Relaxed structures: FeCO3

Shear strain was applied to FeCO3 between [1-100] and [0001]. The strain is the decrease of the right angle between them, in hundredths of a radian. Only the atoms relaxed in the strained cells.

FeCO3 (R-3c), +2.25% shear strain between [1-100] and [0001], spin-polarized, relaxed in PBEsol (VASP):
{"group": "C2/c", "cell": {"a": 8.105, "b": 4.679, "c": 5.592, "beta": 117.59}, "sites": [["C", "4e", 0, 0.2492, 0.75], ["Fe", "4d", 0.25, 0.25, 0.5], ["O", "4e", 0, 0.0273, 0.25], ["O", "8f", 0.1386, 0.3883, 0.7509]]}

FeCO3 (R-3c), +4.5% shear strain between [1-100] and [0001], spin-polarized, relaxed in PBEsol (VASP):
{"group": "C2/c", "cell": {"a": 8.107, "b": 4.679, "c": 5.539, "beta": 116.59}, "sites": [["C", "4e", 0, 0.2486, 0.75], ["Fe", "4d", 0.25, 0.25, 0.5], ["O", "4e", 0, 0.0276, 0.25], ["O", "8f", 0.1388, 0.3883, 0.752]]}

FeCO3 (R-3c), +6.75% shear strain between [1-100] and [0001], spin-polarized, relaxed in PBEsol (VASP):
{"group": "C2/c", "cell": {"a": 8.11, "b": 4.679, "c": 5.487, "beta": 115.58}, "sites": [["C", "4e", 0, 0.248, 0.75], ["Fe", "4d", 0.25, 0.25, 0.5], ["O", "4e", 0, 0.0278, 0.25], ["O", "8f", 0.139, 0.3883, 0.7534]]}
